Relaxed structures: ZnTe

The amount of Hf in ZnTe was varied, by putting it in place of one Zn atom in cells of 32, 16 and 8 atoms. In each cell the atoms and the lattice relaxed.

Hf substituting for Zn in ZnTe (F-43m), 6.25% Hf, spin-polarized, relaxed in r2SCAN (our DFT code):
{"group": "I-43m", "cell": {"a": 12.297}, "sites": [["Hf", "2a", 0, 0, 0], ["Te", "8c", 0.1314, 0.1314, 0.1314], ["Te", "24g", 0.1238, 0.1238, 0.6254], ["Zn", "6b", 0, 0, 0.5], ["Zn", "24g", 0, 0.2529, 0.7471]]}

Hf substituting for Zn in ZnTe (F-43m), 6.25% Hf, spin-polarized, relaxed in PBEsol (our DFT code):
{"group": "I-43m", "cell": {"a": 12.202}, "sites": [["Hf", "2a", 0, 0, 0], ["Te", "8c", 0.1308, 0.1308, 0.8692], ["Te", "24g", 0.1239, 0.1239, 0.3748], ["Zn", "6b", 0, 0, 0.5], ["Zn", "24g", 0.0006, 0.2529, 0.2529]]}

Hf substituting for Zn in ZnTe (F-43m), 6.25% Hf, spin-polarized, relaxed in HSE06 (our DFT code):
{"group": "I-43m", "cell": {"a": 12.358}, "sites": [["Hf", "2a", 0, 0, 0], ["Te", "8c", 0.1312, 0.1312, 0.1312], ["Te", "24g", 0.1238, 0.1238, 0.6254], ["Zn", "6b", 0, 0, 0.5], ["Zn", "24g", 0, 0.2528, 0.2528]]}

Hf substituting for Zn in ZnTe (F-43m), 12.5% Hf, spin-polarized, relaxed in r2SCAN (our DFT code):
{"group": "F-43m", "cell": {"a": 12.382}, "sites": [["Hf", "4c", 0.25, 0.25, 0.25], ["Te", "16e", 0.1203, 0.1203, 0.1203], ["Te", "16e", 0.1251, 0.1251, 0.6251], ["Zn", "4d", 0.25, 0.25, 0.75], ["Zn", "24f", 0, 0, 0.2519]]}

Hf substituting for Zn in ZnTe (F-43m), 12.5% Hf, spin-polarized, relaxed in PBEsol (our DFT code) (doubtful):
{"group": "F-43m", "cell": {"a": 12.274}, "sites": [["Hf", "4c", 0.25, 0.25, 0.25], ["Te", "16e", 0.121, 0.121, 0.379], ["Te", "16e", 0.1255, 0.1255, 0.8745], ["Zn", "4d", 0.25, 0.25, 0.75], ["Zn", "24f", 0, 0, 0.2463]]}

Hf substituting for Zn in ZnTe (F-43m), 25% Hf, spin-polarized, relaxed in r2SCAN (our DFT code):
{"group": "P-43m", "cell": {"a": 6.26}, "sites": [["Hf", "1b", 0.5, 0.5, 0.5], ["Te", "4e", 0.2415, 0.2415, 0.2415], ["Zn", "3d", 0, 0, 0.5]]}

Hf substituting for Zn in ZnTe (F-43m), 25% Hf, spin-polarized, relaxed in PBEsol (our DFT code):
{"group": "P-43m", "cell": {"a": 6.216}, "sites": [["Hf", "1b", 0.5, 0.5, 0.5], ["Te", "4e", 0.2444, 0.2444, 0.2444], ["Zn", "3d", 0, 0, 0.5]]}

Hf substituting for Zn in ZnTe (F-43m), 25% Hf, spin-polarized, relaxed in WC (Quantum ESPRESSO) (doubtful):
{"group": "P-43m", "cell": {"a": 6.225}, "sites": [["Hf", "1b", 0.5, 0.5, 0.5], ["Te", "4e", 0.2438, 0.2438, 0.2438], ["Zn", "3d", 0, 0, 0.5]]}

Hf substituting for Zn in ZnTe (F-43m), 25% Hf, spin-polarized, relaxed in BEEF-vdW (VASP):
{"group": "P-43m", "cell": {"a": 6.4}, "sites": [["Hf", "1b", 0.5, 0.5, 0.5], ["Te", "4e", 0.2478, 0.2478, 0.2478], ["Zn", "3d", 0, 0, 0.5]]}

Hf substituting for Zn in ZnTe (F-43m), 25% Hf, spin-polarized, relaxed in r2SCAN+D3(BJ) (our DFT code):
{"group": "P-43m", "cell": {"a": 6.223}, "sites": [["Hf", "1b", 0.5, 0.5, 0.5], ["Te", "4e", 0.2412, 0.2412, 0.2412], ["Zn", "3d", 0, 0, 0.5]]}

Hf substituting for Zn in ZnTe (F-43m), 25% Hf, spin-polarized, relaxed in LDA (SIESTA) (doubtful):
{"group": "P-43m", "cell": {"a": 6.186}, "sites": [["Hf", "1b", 0.5, 0.5, 0.5], ["Te", "4e", 0.2457, 0.2457, 0.2457], ["Zn", "3d", 0, 0, 0.5]]}
